Monoclinic Cu2PbSeS2 from first principles

Cu2PbSeS2 was modelled from Cu2GeSe3 (Cc) by replacing 66.7% of the Se by S in an ordered pattern, then replacing Ge by Pb.

The DFT code relaxed the cell in PBEsol, with the DFT code's soft PAW datasets, plane waves to 420 eV, Gaussian smearing of 0.1 eV. A copy was also relaxed with the machine-learned potential PET-OMAD-S and r2SCAN.

Computing times, on virtual CPUs of a shared AMD EPYC server
Method | k-points | One run
PBEsol | 6×6×5 | 2.2 min on 1 CPU
r2SCAN | 6×6×5 | 2.4 min on 1 CPU
HSE06 | 6×6×5 | 2.2 min on 8 CPUs
PET-OMAD-S | n/a | under 1 s on 1 CPU
One run is the wall time to compute the 12-atom cell from scratch, at fixed geometry with those k-points, plus any analysis of its bands, orbitals and charges, which differs between methods.

The formation energy's elemental references include the S8 molecule. The density of states is a broadened average over interpolated bands, and can be 20% or more from the value at the Fermi level itself.

The crystal is monoclinic (Cc). Its primitive cell in POSCAR format:
Cu2PbSeS2
1.0
3.4214 -5.9206 -0.039
3.4214 5.9206 -0.039
-2.247 0 6.4299
Cu Pb S Se
4 2 4 2
Direct
0.9245 0.1036 0.0201
0.1036 0.9245 0.5201
0.7684 0.2714 0.4957
0.2714 0.7684 0.9957
0.6041 0.4196 0.0133
0.4196 0.6041 0.5133
0.2543 0.4658 0.0994
0.4658 0.2543 0.5994
0.0975 0.6405 0.646
0.6405 0.0975 0.146
0.0204 0.8521 0.1498
0.8521 0.0204 0.6498

Property | PBEsol | PET-OMAD-S | r2SCAN
Formation energy (eV/atom) | −0.232 | −0.233 | −0.321
Volume per atom (Å³) | 21.62 | 21.61 | 22.19
Bulk modulus (GPa) | 67 | 62 | 63
Density of states within 0.4 eV of E_F (states/eV per atom) | 0.57 | n/a | 0.56
Shear modulus (GPa) | 18 | 13 | 19
Debye temperature from elasticity (K) | 208 | 177 | 212

It has no band gap in PBEsol, and the states at the Fermi level are mainly S p and Cu d.

At 0 K, PBEsol finds no imaginary vibration at the zone centre.